Relaxed structures: Sb3AsP12

In Sb3AsP12, every P atom was replaced by N or Bi. Each began in the structure of Sb3AsP12, and the atoms and the lattice relaxed within its symmetry.

Sb3AsP12 (R3m), relaxed in r2SCAN+rVV10 (VASP):
{"group": "R3m", "cell": {"a": 7.13, "c": 23.47}, "sites": [["As", "3a", 0, 0, 0.987], ["P", "3a", 0, 0, 0.1685], ["P", "3a", 0, 0, 0.3747], ["P", "3a", 0, 0, 0.5459], ["P", "9b", 0.0016, 0.5008, 0.5478], ["P", "9b", 0.1674, 0.3347, 0.4998], ["P", "9b", 0.1722, 0.3444, 0.7075], ["Sb", "9b", 0.0007, 0.5004, 0.9797]]}

Sb3AsN12 (R3m), unstable to distortion according to a learned potential, relaxed in rev-vdW-DF2 (Quantum ESPRESSO):
{"group": "R3m", "cell": {"a": 6.317, "c": 22.791}, "sites": [["As", "3a", 0, 0, 0.5135], ["N", "3a", 0, 0, 0.1194], ["N", "3a", 0, 0, 0.2385], ["N", "3a", 0, 0, 0.8894], ["N", "9b", 0.0334, 0.5167, 0.1383], ["N", "9b", 0.0892, 0.5446, 0.3361], ["N", "9b", 0.2113, 0.4227, 0.3362], ["Sb", "9b", 0.1697, 0.3394, 0.8424]]}

Sb3AsBi12 (R3m), relaxed in rev-vdW-DF2 (Quantum ESPRESSO):
{"group": "R3m", "cell": {"a": 8.749, "c": 25.171}, "sites": [["As", "3a", 0, 0, 0.9829], ["Bi", "3a", 0, 0, 0.1579], ["Bi", "3a", 0, 0, 0.3787], ["Bi", "3a", 0, 0, 0.5539], ["Bi", "9b", 0.0063, 0.5031, 0.5574], ["Bi", "9b", 0.1683, 0.3365, 0.4866], ["Bi", "9b", 0.1743, 0.3486, 0.7106], ["Sb", "9b", 0.1673, 0.3345, 0.3144]]}
